Relaxed structures: Pb2SSe

One point defect at a time was put into Pb2SSe: Se-on-S antisite; S-on-Se antisite. The perfect cell has 32 atoms. Its lattice was held, and the atoms relaxed.

A neutral Se-on-S antisite in Pb2SSe (Pmm2), 32-atom cell, relaxed in PBEsol (VASP):
{"group": "Fmm2", "cell": {"a": 12.009, "b": 16.996, "c": 16.997}, "sites": [["Pb", "8b", 0.25, 0.25, 0.0621], ["Pb", "8b", 0.25, 0.25, 0.3117], ["Pb", "8c", 0, 0.1245, 0.6821], ["Pb", "8c", 0, 0.125, 0.1807], ["Pb", "8c", 0, 0.1254, 0.9323], ["Pb", "8c", 0, 0.1289, 0.4345], ["Pb", "8d", 0.246, 0, 0.8121], ["Pb", "8d", 0.2494, 0, 0.5617], ["S", "4a", 0, 0, 0.0659], ["S", "4a", 0, 0, 0.5667], ["S", "4a", 0, 0, 0.8157], ["S", "8c", 0, 0.2494, 0.5651], ["S", "8c", 0, 0.2495, 0.8163], ["Se", "4a", 0, 0, 0.3145], ["Se", "16e", 0.2499, 0.1253, 0.9401], ["Se", "16e", 0.25, 0.1248, 0.69]]}

A neutral S-on-Se antisite in Pb2SSe (Pmm2), 32-atom cell, relaxed in PBEsol (VASP):
{"group": "Fmm2", "cell": {"a": 12.009, "b": 16.996, "c": 16.997}, "sites": [["Pb", "8b", 0.25, 0.25, 0.0563], ["Pb", "8b", 0.25, 0.25, 0.3066], ["Pb", "8c", 0, 0.1223, 0.9345], ["Pb", "8c", 0, 0.1239, 0.6883], ["Pb", "8c", 0, 0.1248, 0.437], ["Pb", "8c", 0, 0.1251, 0.187], ["Pb", "8d", 0.2464, 0, 0.8071], ["Pb", "8d", 0.25, 0, 0.5571], ["S", "4a", 0, 0, 0.815], ["S", "16e", 0.2497, 0.1249, 0.9411], ["S", "16e", 0.2497, 0.1247, 0.6914], ["Se", "4a", 0, 0, 0.0653], ["Se", "4a", 0, 0, 0.3149], ["Se", "4a", 0, 0, 0.5656], ["Se", "8c", 0, 0.2499, 0.5651], ["Se", "8c", 0, 0.2499, 0.8156]]}
